Crystal record: Mg2ScPt9 (R-3m)

This crystal was derived from Mg2ScNi9 (R-3m) by replacing Ni by Pt.

Structure relaxed by PBEsol in the program VASP. Relaxed separately: the machine-learned potential MACE-MPA-0.

Computing times, on virtual CPUs of a shared AMD EPYC server
Method | k-points | One run
PBEsol (VASP) | 8×8×8 | 2.3 min on 6 CPUs
r2SCAN (VASP) | 8×8×8 | 4.2 min on 12 CPUs
MS1 (VASP) | 8×8×8 | 4.3 min on 12 CPUs
MACE-MPA-0 | n/a | under 1 s on 1 CPU
One run is the wall time to compute the 12-atom cell from scratch, at fixed geometry with those k-points, plus any analysis of its bands, orbitals and charges, which differs between methods.

A machine-learned potential finds that this structure, once disturbed, distorts and gains at least 89 meV per atom. The density of states is a broadened average over interpolated bands, and can be 20% or more from the value at the Fermi level itself.

The crystal is trigonal, R-3m (No. 166, hexagonal axes), with a = 5.208 Å, c = 26.134 Å. Its sites are Mg 6c (0, 0, 0.1428); Sc 3a (0, 0, 0); Pt 3b (0, 0, 1/2), 6c (0, 0, 0.3335), 18h (0.5021, 0.0042, 0.0859).

At 0 K, MACE-MPA-0 finds it unstable, with imaginary vibration at the zone centre (down to 42i cm⁻¹).

Formation energy (eV/atom): PBEsol gives −0.507, MACE-MPA-0 gives −0.524
Volume per atom (Å³): PBEsol gives 17.05, MACE-MPA-0 gives 17.56
Bulk modulus (GPa): MACE-MPA-0 gives 173
Density of states within 0.4 eV of E_F (states/eV per atom): PBEsol gives 0.65

It has no band gap in PBEsol, and the states at the Fermi level are mainly Pt d.